Relaxed structures: YPdZn

In YPdZn, a fraction x of the Zn atoms was replaced by Cd. Every composition used one cell of 9 atoms with 3 of these sites, and the atoms and the lattice relaxed.

YPdZn (P-62m), relaxed in r2SCAN (VASP):
{"group": "P-62m", "cell": {"a": 7.241, "c": 3.873}, "sites": [["Pd", "1a", 0, 0, 0], ["Pd", "2d", "1/3", "2/3", 0.5], ["Y", "3f", 0, 0.4049, 0], ["Zn", "3g", 0, 0.7507, 0.5]]}

YPdZn (P-62m), relaxed in PBEsol (GPAW):
{"group": "P-62m", "cell": {"a": 7.168, "c": 3.833}, "sites": [["Pd", "1a", 0, 0, 0], ["Pd", "2d", "1/3", "2/3", 0.5], ["Y", "3f", 0, 0.4049, 0], ["Zn", "3g", 0, 0.75, 0.5]]}

Y3Pd3Zn2Cd (Amm2), relaxed in PBEsol (GPAW):
{"group": "Amm2", "cell": {"a": 3.841, "b": 12.542, "c": 7.318}, "sites": [["Cd", "2b", 0.5, 0, 0.7511], ["Pd", "2a", 0, 0, 0.0176], ["Pd", "4e", 0.5, 0.1684, 0.4949], ["Y", "2a", 0, 0, 0.3982], ["Y", "4d", 0, 0.2058, 0.7972], ["Zn", "4e", 0.5, 0.1278, 0.1244]]}

Y3Pd3ZnCd2 (Amm2), relaxed in PBEsol (GPAW):
{"group": "Amm2", "cell": {"a": 3.834, "b": 12.805, "c": 7.415}, "sites": [["Cd", "4e", 0.5, 0.1237, 0.8682], ["Pd", "2a", 0, 0, 0.0275], ["Pd", "4e", 0.5, 0.1663, 0.4941], ["Y", "2a", 0, 0, 0.5808], ["Y", "4d", 0, 0.1995, 0.2028], ["Zn", "2b", 0.5, 0, 0.2614]]}

YPdCd (P-62m), relaxed in r2SCAN (VASP):
{"group": "P-62m", "cell": {"a": 7.559, "c": 3.937}, "sites": [["Cd", "3g", 0, 0.7433, 0.5], ["Pd", "1a", 0, 0, 0], ["Pd", "2d", "1/3", "2/3", 0.5], ["Y", "3f", 0, 0.4047, 0]]}

YPdCd (P-62m), relaxed in PBEsol (GPAW):
{"group": "P-62m", "cell": {"a": 7.48, "c": 3.874}, "sites": [["Cd", "3g", 0, 0.7426, 0.5], ["Pd", "1a", 0, 0, 0], ["Pd", "2d", "1/3", "2/3", 0.5], ["Y", "3f", 0, 0.4039, 0]]}
